Orthorhombic Co2PtCu from first principles

The starting structure is that of NiPt (P4/mmm), with Ni replaced by Co and half of the Pt replaced by Cu in one ordered arrangement.

How was it computed?
Structure relaxed by PBEsol in the program VASP. Relaxed separately: the machine-learned potential PET-OMat-S.

Computing times, on virtual CPUs of a shared server
Method | k-points | One run
PBEsol (VASP) | 15×11×8 | 3 min on 2 CPUs
PET-OMat-S | n/a | under 1 s on 1 CPU
One run is the wall time to compute the 4-atom cell from scratch, at fixed geometry with those k-points, plus any analysis of its bands, orbitals and charges, which differs between methods.

The density of states is a broadened average over interpolated bands, and can be 20% or more from the value at the Fermi level itself. The Fermi velocity is from interpolated bands, which at times puts it 10 to 20% too low. Bulk Co2PtCu was computed with parallel spins. At its relaxed geometry under PBEsol, the lower of two antiparallel starts ends about 65 meV per magnetic atom higher, and no other order was tried.

Where are the atoms?
The crystal is orthorhombic (Pmmm). Its primitive cell in fractional coordinates:
a, b, c = 2.596, 3.645, 5.054 Å; α, β, γ = 90°, 90°, 90°
Co 0.5 0.5 0.2344
Co 0.5 0.5 0.7656
Cu 0 0 0
Pt 0 0 0.5

What does the calculation predict?
Property | PBEsol | PET-OMat-S
Formation energy (eV/atom) | 0.041 | 0.026
Spin moment per atom (μB) | 0.94 | n/a
Volume per atom (Å³) | 11.96 | 12.47
Bulk modulus (GPa) | n/a | 184
Density of states at E_F (states/eV per atom) | 1.09 | n/a
Mean Fermi velocity (10⁵ m/s) | 2.7 | n/a

It has no band gap in PBEsol, and the states at the Fermi level are mainly Co d.

What is known of its stability?
At 0 K, PET-OMat-S finds no imaginary vibration in a supercell of 64 atoms. In PBEsol it is unstable against its elements.